Cubic RuCu2Ti from first principles

RuCu2Ti was modelled from PtCu2Al (F-43m) by replacing Pt by Ru, then replacing Al by Ti.

We optimised the atoms and lattice with plane-wave r2SCAN in our DFT code, keeping the symmetry. For comparison we relaxed it with the hybrid HSE06 (our DFT code), PBEsol (our DFT code) and the machine-learned potential PET-OMat-S.

Computing times, on virtual CPUs of a shared AMD EPYC server
Method | k-points | One run
r2SCAN (our DFT code) | 11×11×11 | 24 s on 1 CPU
r2SCAN (VASP) | 11×11×11 | not given
PBEsol (our DFT code) | 11×11×11 | 25 s on 1 CPU
HSEsol (our DFT code) | 9×9×9 | 34 s on 4 CPUs
HSE06 (our DFT code) | 9×9×9 | 32 s on 4 CPUs
RPA@PBEsol (VASP) | n/a | not given
PET-OMat-S | n/a | under 1 s on 1 CPU
One run is the wall time to compute the 4-atom cell from scratch, at fixed geometry with those k-points, plus any analysis of its bands, orbitals and charges, which differs between methods. The RPA's time for a cell covers about twenty starts of its program, on the primitive cell and several k-meshes, which count as one run.

A machine-learned potential finds that this structure, once disturbed, distorts and gains at least 67 meV per atom. The Fermi velocity is from interpolated bands, which at times puts it 10 to 20% too low. HSE06 tends to make a metal's bands too wide and its moments too large, so a GGA is often nearer to measurement. The density of states is a broadened average over interpolated bands, and can be 20% or more from the value at the Fermi level itself.

Property | r2SCAN | HSE06 | PBEsol | PET-OMat-S
Formation energy (eV/atom) | −0.129 | −0.134 | −0.088 | −0.085
Volume per atom (Å³) | 13.19 | 13.29 | 12.99 | 13.49
Density of states at E_F (states/eV per atom) | 0.30 | 0.21 | 0.33 | n/a
Highest phonon at Γ (cm⁻¹) | 236 | 233 | 234 | 223
Mean Fermi velocity (10⁵ m/s) | 3.8 | 4.9 | 3.5 | n/a

It has no band gap in r2SCAN. It has none in HSEsol or HSE06 either.

At 0 K, r2SCAN finds no imaginary vibration at the zone centre, though PBEsol finds it unstable against strain. The RPA's numerical error is about 5 meV per atom in a crystal with a clear gap and 15 in one without (40 in a magnetic metal), or at times three times that, so it doesn't resolve smaller differences. In RPA@PBEsol (VASP), at the r2SCAN geometry and so with some strain energy, this crystal's formation energy from the elements is −0.095 eV/atom.

The crystal is cubic, F-43m (No. 216), with a = 5.954 Å. Its sites are Ti 4d (1/4, 1/4, 3/4); Cu 4a (0, 0, 0), 4c (1/4, 1/4, 1/4); Ru 4b (0, 0, 1/2).